Relaxed structures: Ca4Ag2Ga

Films of Ca4Ag2Ga were cut with (0001) or (10-11) faces. Each has the bulk's composition, and bare surfaces. Indices refer to the conventional cell of the ordered crystal (R-3m). The in-plane lattice was held at the bulk's, and all atoms relaxed.

Ca4Ag2Ga (R-3m), relaxed in r2SCAN+rVV10:
{"group": "R-3m", "cell": {"a": 5.161, "c": 25.041}, "sites": [["Ag", "6c", 0, 0, 0.2521], ["Ca", "6c", 0, 0, 0.1247], ["Ca", "6c", 0, 0, 0.3754], ["Ga", "3a", 0, 0, 0]]}

The (0001) surface of Ca4Ag2Ga (R-3m), 8.3 Å film, relaxed in r2SCAN:
7
Lattice="5.1893 0 0 -2.5946 4.4941 0 0 0 19.2083" pbc="T T F"
Ca 2.595 1.498 6.474
Ag 0 0 7.56
Ca 0 2.996 8.596
Ga 2.595 1.498 9.604
Ca 0 0 10.613
Ag 0 2.996 11.649
Ca 2.595 1.498 12.734

The (0001) surface of Ca4Ag2Ga (R-3m), 8.3 Å film, relaxed in PBEsol:
7
Lattice="5.1381 0 0 -2.5691 4.4498 0 0 0 19.2083" pbc="T T F"
Ca 2.569 1.483 6.502
Ag 0 0 7.609
Ca 0 2.967 8.587
Ga 2.569 1.483 9.604
Ca 0 0 10.621
Ag 0 2.967 11.599
Ca 2.569 1.483 12.706

The (10-11) surface of Ca4Ag2Ga (R-3m), 8.8 Å film, relaxed in r2SCAN+rVV10:
14
Lattice="8.8627 0.0072 0 -1.5064 4.9357 0 0 0 20.671" pbc="T T F"
Ca 1.268 0.387 6.494
Ag 5.889 4.495 7.348
Ca 2.936 3.594 7.521
Ga 0.037 2.709 8.081
Ca 5.979 1.825 8.704
Ag 2.933 0.895 9.062
Ca 0.047 0.014 9.869
Ca 1.466 3.145 10.802
Ag 7.443 2.272 11.609
Ca 4.397 1.342 11.967
Ga 1.476 0.451 12.59
Ca 5.933 4.509 13.15
Ag 2.98 3.607 13.323
Ca 0.245 2.773 14.177
